Relaxed structures: MgIrP

In MgIrP, one Mg atom in 8 was replaced by Al or Zn. All runs used one cell of 24 atoms, in which the atoms and the lattice relaxed.

MgIrP (Pnma), relaxed in PBEsol:
{"group": "Pnma", "cell": {"a": 6.367, "b": 3.886, "c": 7.136}, "sites": [["Ir", "4c", 0.1583, 0.25, 0.5639], ["Mg", "4c", 0.0184, 0.25, 0.1715], ["P", "4c", 0.2092, 0.75, 0.371]]}

MgIrP (Pnma), relaxed in HSE06:
{"group": "Pnma", "cell": {"a": 6.358, "b": 3.845, "c": 7.197}, "sites": [["Ir", "4c", 0.1589, 0.25, 0.5664], ["Mg", "4c", 0.0179, 0.25, 0.1708], ["P", "4c", 0.2054, 0.75, 0.3689]]}

Al substituting for Mg in MgIrP (Pnma), 1 in 8, relaxed in r2SCAN:
24
Lattice="-6.364 3.8005 0.0078 6.364 3.8005 -0.0078 0.007 -3.8005 -7.3305" pbc="T T T"
Ir -2.171 0.95 -6.84
Ir 4.236 0.95 -6.757
P -4.494 0.95 -6.382
P 1.891 0.95 -6.362
Mg -0.089 -0.978 -6.087
Mg -0.089 2.878 -6.087
Mg -3.286 2.841 -4.896
Mg 3.078 2.859 -4.903
P -1.286 0.95 -4.706
P 5.074 0.95 -4.578
Ir 1.02 0.95 -4.196
Ir 1.091 4.751 -4.125
Ir -1.087 -0.871 -3.116
Ir -1.087 2.771 -3.116
P 1.281 2.832 -2.714
P -5.083 2.869 -2.706
Al -3.047 0.95 -2.473
Mg 3.299 0.95 -2.422
Mg 0.115 4.751 -1.257
Mg 0.123 0.95 -1.21
P -1.875 2.835 -0.935
P 4.489 2.866 -0.943
Ir -4.192 2.79 -0.574
Ir 2.172 2.911 -0.581

Al substituting for Mg in MgIrP (Pnma), 1 in 8, relaxed in PBEsol:
24
Lattice="-6.3355 3.8275 0.0035 6.3355 3.8275 -0.0035 0.002 -3.8275 -7.2528" pbc="T T T"
Ir -2.178 0.957 -6.777
Ir 4.195 0.957 -6.711
P -4.5 0.957 -6.326
P 1.854 0.957 -6.31
Mg -0.101 -0.977 -6.015
Mg -0.101 2.891 -6.015
Mg -3.285 2.864 -4.858
Mg 3.051 2.877 -4.861
P -1.311 0.957 -4.63
P 5.029 0.957 -4.528
Ir 0.999 0.957 -4.136
Ir 1.057 4.784 -4.068
Ir -1.058 -0.9 -3.11
Ir -1.058 2.814 -3.11
P -5.037 2.888 -2.689
P 1.299 2.854 -2.692
Al -3.025 0.957 -2.425
Mg 3.285 0.957 -2.387
Mg 0.122 0.957 -1.211
Mg 0.12 4.784 -1.247
P -1.842 2.861 -0.918
P 4.493 2.88 -0.921
Ir -4.159 2.826 -0.543
Ir 2.176 2.916 -0.546

Zn substituting for Mg in MgIrP (Pnma), 1 in 8, relaxed in r2SCAN:
24
Lattice="-6.378 3.8543 0.0239 6.378 3.8543 -0.0239 0.0264 -3.8543 -7.2138" pbc="T T T"
Ir -2.139 0.964 -6.739
Ir 4.238 0.964 -6.728
P -4.491 0.964 -6.259
P 1.901 0.964 -6.263
Mg -0.098 -0.98 -5.982
Mg -0.098 2.908 -5.982
Mg -3.289 2.882 -4.806
Mg 3.089 2.9 -4.83
P -1.266 0.964 -4.597
P 5.081 0.964 -4.547
Ir 1.046 0.964 -4.08
Ir 1.069 4.818 -4.058
Ir -1.022 -0.945 -3.099
Ir -1.022 2.872 -3.099
Zn -2.989 0.964 -2.593
P -5.065 2.893 -2.617
P 1.313 2.888 -2.641
Mg 3.316 0.964 -2.381
Mg 0.095 0.964 -1.223
Mg 0.119 4.818 -1.221
P 4.478 2.915 -0.967
P -1.9 2.866 -0.943
Ir 2.164 2.888 -0.466
Ir -4.214 2.893 -0.442

Zn substituting for Mg in MgIrP (Pnma), 1 in 8, relaxed in PBEsol:
24
Lattice="-6.3521 3.8782 0.0185 6.3521 3.8782 -0.0185 0.0205 -3.8782 -7.1437" pbc="T T T"
Ir -2.147 0.97 -6.676
Ir 4.196 0.97 -6.697
P -4.492 0.97 -6.212
P 1.874 0.97 -6.211
Mg -0.103 -0.977 -5.921
Mg -0.103 2.916 -5.921
Mg -3.28 2.894 -4.766
Mg 3.072 2.924 -4.785
P -1.291 0.97 -4.518
P 5.042 0.97 -4.506
Ir 1.026 0.97 -4.024
Ir 1.043 4.848 -4.005
Ir -1.002 -0.961 -3.1
Ir -1.002 2.9 -3.1
P -5.027 2.91 -2.613
P 1.325 2.907 -2.631
Zn -3.001 0.97 -2.484
Mg 3.302 0.97 -2.353
Mg 0.097 0.97 -1.224
Mg 0.123 4.848 -1.213
P -1.871 2.893 -0.93
P 4.481 2.924 -0.949
Ir 2.169 2.903 -0.453
Ir -4.183 2.914 -0.435

Zn substituting for Mg in MgIrP (Pnma), 1 in 8, relaxed in HSE06:
24
Lattice="-6.3526 3.8025 -0.0002 6.3526 3.8025 0.0002 -0.0012 -3.8025 -7.2766" pbc="T T T"
Ir -2.161 0.951 -6.77
Ir 4.194 0.951 -6.733
P -4.47 0.951 -6.327
P 1.893 0.951 -6.294
Mg -0.115 -0.961 -6.05
Mg -0.115 2.863 -6.05
Mg -3.281 2.841 -4.86
Mg 3.072 2.863 -4.86
P -1.268 0.951 -4.634
P 5.066 0.951 -4.577
Ir 1.018 0.951 -4.123
Ir 1.031 4.753 -4.12
Ir -1.016 -0.935 -3.125
Ir -1.016 2.836 -3.125
P -5.072 2.851 -2.662
P 1.281 2.852 -2.661
Zn -3.047 0.951 -2.556
Mg 3.286 0.951 -2.391
Mg 0.093 0.951 -1.222
Mg 0.107 4.753 -1.217
P -1.908 2.826 -0.974
P 4.445 2.877 -0.974
Ir -4.191 2.843 -0.506
Ir 2.162 2.861 -0.506
